Computed properties of AgNi (P-3m1)

This crystal was built from RuNi (P-3m1; itself made from Ni by substitution) by replacing Ru by Ag.

How was it computed?
VASP relaxed the cell in PBEsol, with PBE PAW potentials (Ni, Ag), a 450 eV cutoff, Gaussian smearing of 0.1 eV. A copy was also relaxed with the machine-learned potential PET-OMat-S.

Computing times, on virtual CPUs of a shared Intel Xeon server
Method | k-points | One run
PBEsol (VASP) | 16×16×5 | 2.6 min on 1 CPU
PET-OMat-S | n/a | under 1 s on 1 CPU
One run is the wall time to compute the 4-atom cell from scratch, at fixed geometry with those k-points, plus any analysis of its bands, orbitals and charges, which differs between methods.

In a related crystal, the spin moment per atom still moved on a denser k-mesh. The Fermi velocity is from interpolated bands, which at times puts it 10 to 20% too low. The density of states is a broadened average over interpolated bands, and can be 20% or more from the value at the Fermi level itself. Bulk AgNi was computed with parallel spins. At its relaxed geometry under PBEsol, the lower of two antiparallel starts ends within 15 meV per magnetic atom, so the true order is left open.

Where are the atoms?
The crystal is trigonal, P-3m1 (No. 164), with a = 2.701 Å, c = 8.662 Å. Its sites are Ni 2d (2/3, 1/3, 0.396); Ag 2d (1/3, 2/3, 0.143).

What does the calculation predict?
Formation energy (eV/atom): PBEsol gives 0.215, PET-OMat-S gives 0.216
Spin moment per atom (μB): PBEsol gives 0.27
Volume per atom (Å³): PBEsol gives 13.68, PET-OMat-S gives 14.36
Bulk modulus (GPa): PET-OMat-S gives 125
Density of states at E_F (states/eV per atom): PBEsol gives 1.11
Mean Fermi velocity (10⁵ m/s): PBEsol gives 2.6

It has no band gap in PBEsol, and the states at the Fermi level are mainly Ni d.

What is known of its stability?
At 0 K, PET-OMat-S finds no imaginary vibration in a supercell of 64 atoms. In PBEsol it is unstable against its elements.